Tetragonal NiCu4Zn5 from first principles

The starting structure is that of CuZn (Pm-3m), with 1/5 of the Cu replaced by Ni in one ordered arrangement.

How was it computed?
VASP relaxed the cell in PBE, with PBE PAW potentials (Ni, Cu, Zn), a 500 eV cutoff, Gaussian smearing of 0.1 eV. A copy was also relaxed with the machine-learned potential PET-OMat-S.

Computing times, on virtual CPUs of a shared server
Method | k-points | One run
PBE (VASP) | 12×12×2 | 3.9 min on 4 CPUs
PET-OMat-S | n/a | under 1 s on 1 CPU
One run is the wall time to compute the 10-atom cell from scratch, at fixed geometry with those k-points, plus any analysis of its bands, orbitals and charges, which differs between methods.

The density of states is a broadened average over interpolated bands, and can be 20% or more from the value at the Fermi level itself. The properties listed below are for a state with no moment on Ni. The k-mesh alone can make changes of about 3% in the density of states, so its trend here is hardly resolved.

Where are the atoms?
The crystal is tetragonal (P4/mmm). Its primitive cell in POSCAR format:
NiCu4Zn5
1.0
-2.7231 0 0
0 -2.7231 0
0 0 17.3948
Ni Cu Zn
1 4 5
Direct
0 0 0.5
0 0 0.8987
0 0 0.6962
0 0 0.3038
0 0 0.1013
0.5 0.5 0.7974
0.5 0.5 0.594
0.5 0.5 0.406
0.5 0.5 0.2026
0.5 0.5 0

What does the calculation predict?
Formation energy (eV/atom): PBE gives −0.115, PET-OMat-S gives −0.122
Volume per atom (Å³): PBE gives 12.90, PET-OMat-S gives 12.77
Bulk modulus (GPa): PET-OMat-S gives 117
Density of states at E_F (states/eV per atom): PBE gives 0.34

It has no band gap in PBE.

What is known of its stability?
At 0 K, PET-OMat-S finds no imaginary vibration at the zone centre.